Ba4VOs2O12 (R-3m)

The starting structure is that of Ba4CoRe2O12 (R-3m), with Co replaced by V, and Re replaced by Os.

Method
VASP relaxed the atoms and the lattice in PBE+U, with PBE PAW potentials (O, V_pv, Ba_sv_GW, Os), a 520 eV cutoff, Gaussian smearing of 0.05 eV, U = 3.25 eV on V d and 5×5×5 k-points along the computed cell's own vectors. r2SCAN was run once at that geometry, with no U, from the same starting spins. The spins are collinear and spin–orbit coupling is left out, so no moment has an orbital part. An atom's moment is the part within a sphere round it, so the atoms' moments needn't add up to the cell's. In a test, such moments on V to Ni lay typically 0.2 to 0.4 μB from measured ordered moments.

Computing times, on virtual CPUs of a shared Intel Xeon server
Method | k-points | Work | Runs | Total CPU time
PBE+U (VASP) | 5×5×5 | 1 cell of 19 atoms, relaxed | 16 | 32 h
r2SCAN (VASP) | 5×5×5 | 1 cell of 19 atoms, fixed geometry | 1 | 2.6 h
A total includes any relaxation, mostly from another method's geometry, and further runs for band edges, spin states, other properties or references, whose cells and meshes can differ.

In a metal, r2SCAN tends to overstate moments. The PBE+U formation energy is against the pure elements, each relaxed by the same method but with no U on V. It includes the fitted corrections of Wang et al. (2021) that the Materials Project uses: −0.687 eV for each O and −1.700 eV for each V. In a test on known compounds, such values lay typically 0.05 eV per atom from measured enthalpies, and over 0.18 in one case of ten. It doesn't show whether the crystal is stable against other compounds.

Structure
The crystal is trigonal, R-3m (No. 166, hexagonal axes), with a = 5.723 Å, c = 28.020 Å. These and the sites are of the conventional cell, and the computed one has 19 atoms.

Element | Site | Position | Spin moment in PBE+U (μB) | Spin moment in r2SCAN (μB)
O | 18h | 0.1693, 0.3386, 0.0417 | 0.04 | 0.01
O | 18h | 0.0167, 0.5084, 0.1203 | 0.07 | 0.14
V | 3a | 0, 0, 0 | −1.64 | 1.34
Ba | 6c | 0, 0, 0.2901 | 0.01 | 0.00
Ba | 6c | 0, 0, 0.1325 | 0.01 | 0.01
Os | 6c | 0, 0, 0.4174 | 0.84 | 1.20

Results
Property | Method and value
Net spin moment of the 19-atom cell | PBE+U gives 0.90 μB, r2SCAN gives 5.00 μB
Formation energy | PBE+U gives −2.493 eV/atom
Volume | PBE+U gives 13.94 Å³ per atom

In PBE+U the state given has antiparallel spins that don't cancel, and no gap or one of under 0.1 eV. Its spins started with sizes of 3 μB on V and 1 μB on Os. The crystal was first relaxed from a start with parallel spins, and two other patterns of signs were then tried at that geometry. Both ended with much the same moments as the first. An order that wasn't tried may lie lower. While the symmetry was kept, the lowest of these states had partly filled d levels and no gap. So it was relaxed again with no symmetry, which lets the d orbitals fill otherwise. That lowered it by 12 meV per atom, and gave the structure and values here. The orders weren't compared again. Any distortions of under 0.02 Å were then averaged out. r2SCAN reached another spin state than PBE+U did.